Cr2WMoN4 (P-6m2)

The starting structure is that of MoN (P6_3/mmc), with 1/2 of the Mo replaced by Cr and 1/4 of the Mo replaced by W in one ordered arrangement.

The DFT code relaxed the cell in PBEsol, with the DFT code's soft PAW datasets, plane waves to 420 eV, Gaussian smearing of 0.1 eV. That geometry also served for the hybrid HSE06. A copy was also relaxed with the machine-learned potential SevenNet-0.

Computing times, on virtual CPUs of a shared AMD EPYC server
Method | k-points | One run
PBEsol | 15×15×4 | 34 s on 1 CPU
r2SCAN | 15×15×4 | 28 s on 1 CPU
HSE06 | 14×14×4 | 35 s on 8 CPUs
HSEsol | 14×14×4 | 31 s on 8 CPUs
SevenNet-0 | n/a | under 1 s on 1 CPU
PBEsol+DMFT (w2dynamics) | 14×14×4 | not given
One run is the wall time to compute the 8-atom cell from scratch, at fixed geometry with those k-points, plus any analysis of its bands, orbitals and charges, which differs between methods. DMFT's k-points and times are for primitive cells, which can have fewer atoms, and one run covers its bands and all the iterations of its loop.

The properties listed below are for a state with no moment on Cr. Bulk Cr2WMoN4 was computed without spin, since parallel spins gain little or nothing in it. At its relaxed geometry under PBEsol, an antiparallel start keeps its moments and ends about 10 meV per magnetic atom lower, which may be the k-mesh's error, so whether it is magnetic is left open. HSE06 tends to make a metal's bands too wide and its moments too large, so a GGA is often nearer to measurement. The density of states is a broadened average over interpolated bands, and can be 20% or more from the value at the Fermi level itself.

The crystal is hexagonal (P-6m2). Its primitive cell in JSON:
{"lattice_angstrom": [[2.7927, 0.0, 0.0], [-1.3964, 2.4186, 0.0], [0.0, 0.0, 10.6532]], "species": ["N", "N", "N", "N", "Cr", "Cr", "Mo", "W"], "fractional": [[0.3333, 0.6667, 0.1307], [0.6667, 0.3333, 0.372], [0.6667, 0.3333, 0.628], [0.3333, 0.6667, 0.8693], [0.0, 0.0, 0.2479], [0.0, 0.0, 0.7521], [0.0, 0.0, 0.0], [0.0, 0.0, 0.5]]}

Property | PBEsol | HSE06 | SevenNet-0
Formation energy (eV/atom) | −0.601 | n/a | −0.462
Volume per atom (Å³) | 8.99 | n/a | 9.41
Bulk modulus (GPa) | 376 | n/a | n/a
Density of states at E_F (states/eV per atom) | 0.58 | 0.33 | n/a

It has no band gap in PBEsol, and the states at the Fermi level are mainly Cr d. It has none in HSE06 or HSEsol either. Dynamical mean-field theory (PBEsol+DMFT in w2dynamics; U = 5.7 eV and J = 0.7 eV on Cr d; U = 3.7 eV and J = 0.53 eV on Mo d; a static U of 6 eV on N p) describes the paramagnet at 600 K. Such results depend on U and J, and some true Mott insulators stay metals. The paramagnet is a Fermi liquid. It has a mass enhancement of 1.9 and unscreened d moments of up to 0.9 μB.

At 0 K, PBEsol finds no imaginary vibration at the zone centre, though SevenNet-0 finds it unstable, with imaginary vibration at the zone centre (down to 26i cm⁻¹).